Relaxed structures: Lu2Hf2O7

In Lu2Hf2O7, every Lu atom was replaced by Ti or In. Each began in the structure of Lu2Hf2O7, and the atoms and the lattice relaxed within its symmetry.

Lu2Hf2O7 (C2/m), relaxed in PBEsol (VASP):
{"group": "C2/m", "cell": {"a": 6.775, "b": 9.278, "c": 5.49, "beta": 99.89}, "sites": [["Hf", "4i", 0.2419, 0.5, 0.6016], ["Lu", "4g", 0, 0.31, 0], ["O", "2c", 0, 0, 0.5], ["O", "4i", 0.0578, 0.5, 0.2676], ["O", "8j", 0.2315, 0.1759, 0.1991]]}

Ti2Hf2O7 (C2/m), spin-polarized, unstable to distortion according to a learned potential, relaxed in PBEsol (VASP) (doubtful: it relaxed to a cell whose proportions differ from the given one's by over 8%):
{"group": "C2/m", "cell": {"a": 6.504, "b": 8.429, "c": 5.535, "beta": 100.28}, "sites": [["Hf", "4i", 0.2415, 0.5, 0.6102], ["O", "2c", 0, 0, 0.5], ["O", "4i", 0.0622, 0.5, 0.2665], ["O", "8j", 0.2267, 0.193, 0.1907], ["Ti", "4g", 0, 0.3221, 0]]}

In2Hf2O7 (C2/m), relaxed in r2SCAN (VASP):
{"group": "C2/m", "cell": {"a": 6.76, "b": 9.054, "c": 5.475, "beta": 99.83}, "sites": [["Hf", "4i", 0.2427, 0.5, 0.5975], ["In", "4g", 0, 0.3081, 0], ["O", "2c", 0, 0, 0.5], ["O", "4i", 0.0579, 0.5, 0.264], ["O", "8j", 0.2331, 0.1816, 0.2047]]}

Ti2Hf2O7 (C2/m), held on the lattice of Lu2Hf2O7, spin-polarized, relaxed in r2SCAN (VASP):
{"group": "C2/m", "cell": {"a": 6.795, "b": 9.331, "c": 5.501, "beta": 100.03}, "sites": [["Hf", "4i", 0.2438, 0.5, 0.6129], ["O", "2c", 0, 0, 0.5], ["O", "4i", 0.0551, 0.5, 0.2632], ["O", "8j", 0.2191, 0.1741, 0.1749], ["Ti", "4g", 0, 0.3075, 0]]}

Ti2Hf2O7 (C2/m), held on the lattice of Lu2Hf2O7, spin-polarized, relaxed in PBEsol (VASP):
{"group": "C2/m", "cell": {"a": 6.775, "b": 9.278, "c": 5.49, "beta": 99.89}, "sites": [["Hf", "4i", 0.2435, 0.5, 0.6141], ["O", "2c", 0, 0, 0.5], ["O", "4i", 0.0546, 0.5, 0.2627], ["O", "8j", 0.2166, 0.1759, 0.1746], ["Ti", "4g", 0, 0.3082, 0]]}
